Relaxed structures: CoZnTe2

Films of CoZnTe2 with (10-10) faces were cut to different thicknesses. Each has the bulk's composition, and bare surfaces. The in-plane lattice was held at the bulk's, and all atoms relaxed.

The (10-10) surface of CoZnTe2 (P-3m1), 3.6 Å film, relaxed in PBEsol (VASP):
4
Lattice="4.188 0 0 0 5.1528 0 0 0 15.4186" pbc="T T F"
Te 0 1.867 6.441
Zn 2.094 0 7.709
Co 2.094 2.576 7.709
Te 0 3.286 8.978

The (10-10) surface of CoZnTe2 (P-3m1), 7.3 Å film, relaxed in PBEsol (VASP):
8
Lattice="4.188 0 0 0 5.1528 0 0 0 19.0465" pbc="T T F"
Te 0 1.785 6.509
Zn 2.094 0.085 7.474
Co 2.094 2.669 7.91
Te 0 3.748 8.952
Te 2.094 1.405 10.094
Co 0 2.484 11.136
Zn 0 5.068 11.573
Te 2.094 3.368 12.537

The (10-10) surface of CoZnTe2 (P-3m1), 10.9 Å film, relaxed in PBEsol (VASP):
12
Lattice="4.188 0 0 0 5.1528 0 0 0 22.6744" pbc="T T F"
Te 0 1.746 6.486
Zn 2.094 0.078 7.434
Co 2.094 2.679 7.918
Te 0 3.731 8.944
Te 2.094 1.468 10.129
Zn 0 0 11.337
Co 0 2.576 11.337
Te 2.094 3.685 12.546
Te 0 1.421 13.73
Co 2.094 2.474 14.756
Zn 2.094 5.075 15.241
Te 0 3.406 16.188

The (10-10) surface of CoZnTe2 (P-3m1), 14.5 Å film, relaxed in PBEsol (VASP):
16
Lattice="4.188 0 0 0 5.1528 0 0 0 26.3023" pbc="T T F"
Te 0 1.776 6.459
Zn 2.094 0.092 7.425
Co 2.094 2.682 7.915
Te 0 3.737 8.942
Te 2.094 1.461 10.113
Zn 0 0.015 11.33
Co 0 2.573 11.334
Te 2.094 3.678 12.524
Te 0 1.475 13.778
Co 2.094 2.58 14.969
Zn 2.094 5.138 14.972
Te 0 3.692 16.189
Te 2.094 1.416 17.36
Co 0 2.471 18.387
Zn 0 5.061 18.878
Te 2.094 3.376 19.843
